Crystal record: Rb2KB2Ta3O12 (Amm2)

Rb2KB2Ta3O12 was built from K3B2Ta3O12 (P-62m) by replacing 66.7% of the K by Rb in an ordered pattern.

Method
We optimised the atoms and lattice with plane-wave PBEsol in GPAW, keeping the symmetry. We then ran mBJ (VASP) on the result. For comparison we relaxed it with the machine-learned potential SevenNet-l3i5+D3(BJ).

Computing times, on virtual CPUs of a shared server
Method | k-points | One run
PBEsol (GPAW) | 3×3×6 | 3.2 min on 8 CPUs
mBJ (VASP) | 3×3×6 | not given
SevenNet-l3i5+D3(BJ) | n/a | 1.2 s on 1 CPU
One run is the wall time to compute the 20-atom cell from scratch, at fixed geometry with those k-points, plus any analysis of its bands, orbitals and charges, which differs between methods.

Structure
The crystal is orthorhombic (Amm2). Its primitive cell in POSCAR format:
Rb2KB2Ta3O12
1.0
8.8592 -0.0139 0
-4.4417 7.6654 0
0 0 3.9253
B O Rb K Ta
2 12 2 1 3
Direct
0.3329 0.6672 0
0.6672 0.3329 0
0.8098 0.4987 0
0.4987 0.8098 0
0.1905 0.6901 0
0.3114 0.5023 0
0.5023 0.3114 0
0.6901 0.1905 0
0.7378 0.9991 0.5
0.2662 0.2662 0.5
0.9991 0.7378 0.5
0.1748 0.0005 0
0.8189 0.8189 0
0.0005 0.1748 0
0.4037 0 0.5
0 0.4037 0.5
0.5965 0.5965 0.5
0.7539 0.9986 0
0.2473 0.2473 0
0.9986 0.7539 0

Properties
Band gap (eV): PBEsol gives 2.64, mBJ gives 4.03
Formation energy (eV/atom): PBEsol gives −2.666, SevenNet-l3i5+D3(BJ) gives −2.671
Volume per atom (Å³): PBEsol gives 13.32, SevenNet-l3i5+D3(BJ) gives 13.49
Bulk modulus (GPa): SevenNet-l3i5+D3(BJ) gives 157
Harmonic-mean electron mass (m_e): PBEsol gives 0.538, mBJ gives 0.727

In PBEsol the gap is indirect; the valence edge is mainly O p; the conduction edge is mainly Ta d.

Stability
At 0 K, SevenNet-l3i5+D3(BJ) finds no imaginary vibration in a supercell of 40 atoms.